Co7NiCu4 (P3m1)

The starting structure is that of Co (P6_3/mmc), with 1/12 of the Co replaced by Ni and 1/3 of the Co replaced by Cu in one ordered arrangement.

r2SCAN: meta-GGA DFT (our DFT code), gave the structure
PBEsol: plane-wave DFT (our DFT code), relaxed for itself

Computing times, on virtual CPUs of a shared AMD EPYC server
Method | k-points | One run
r2SCAN (our DFT code) | 14×14×1 | 1.7 min on 2 CPUs
r2SCAN (VASP) | 14×14×1 | not given
PBEsol (our DFT code) | 14×14×1 | 1.9 min on 1 CPU
r2SCAN+SOC (VASP) | 14×14×1 | not given
MGGAC (VASP) | 14×14×1 | not given
r2SCAN+rVV10 (our DFT code) | 14×14×1 | 2.4 min on 1 CPU
HISS (our DFT code) | 13×13×1 | 90 s on 16 CPUs
HSE06 (our DFT code) | 13×13×1 | 2.8 min on 12 CPUs
PBEsol+DMFT (w2dynamics) | 18×18×2 | not given
One run is the wall time to compute the 12-atom cell from scratch, at fixed geometry with those k-points, plus any analysis of its bands, orbitals and charges, which differs between methods. DMFT's k-points and times are for primitive cells, which can have fewer atoms, and one run covers its bands and all the iterations of its loop.

r2SCAN tends to overstate a metal's moments. The density of states is a broadened average over interpolated bands, and can be 20% or more from the value at the Fermi level itself. Bulk Co7NiCu4 was computed with parallel spins. At its relaxed geometry under PBEsol, one antiparallel start ends within 15 meV per magnetic atom, so the true order is left open. A review of the runs doubts the density of states and formation energy from HISS (our DFT code) and HSE06 (our DFT code), as the run may have ended in a false, metastable or unconverged electronic or spin state.

Formation energy (eV/atom): r2SCAN gives 0.047, PBEsol gives 0.045
Bulk modulus (GPa): PBEsol gives 210
Density of states within 0.4 eV of E_F (states/eV per atom): r2SCAN gives 0.69, PBEsol gives 0.85
Shear modulus (GPa): PBEsol gives 87

The hybrid HISS in our DFT code disagrees on the density of states within 0.4 eV of E_F, giving 0.31 states/eV per atom. The force field EAM disagrees on the shear modulus, giving 62 GPa. Local-orbital PBEsol in the program CP2K has no result, as it didn't converge within the allowed steps.

At 0 K, the machine-learned potential MACE-MPA-0 finds no imaginary vibration at the zone centre. In r2SCAN it is unstable against its elements.

data_Co7NiCu4
_symmetry_space_group_name_H-M 'P3m1'
_symmetry_Int_Tables_number 156
_cell_length_a 2.478
_cell_length_b 2.478
_cell_length_c 24.604
_cell_angle_alpha 90
_cell_angle_beta 90
_cell_angle_gamma 120
loop_
_atom_site_label
_atom_site_fract_x
_atom_site_fract_y
_atom_site_fract_z
Co1 0.3333 0.6667 0.0387
Co2 0.6667 0.3333 0.463
Co3 0.3333 0.6667 0.5428
Co4 0.6667 0.3333 0.6252
Co5 0.3333 0.6667 0.7077
Co6 0.6667 0.3333 0.7877
Co7 0.6667 0.3333 0.96
Ni1 0.3333 0.6667 0.2081
Cu1 0.6667 0.3333 0.1246
Cu2 0.6667 0.3333 0.2915
Cu3 0.3333 0.6667 0.377
Cu4 0.3333 0.6667 0.8738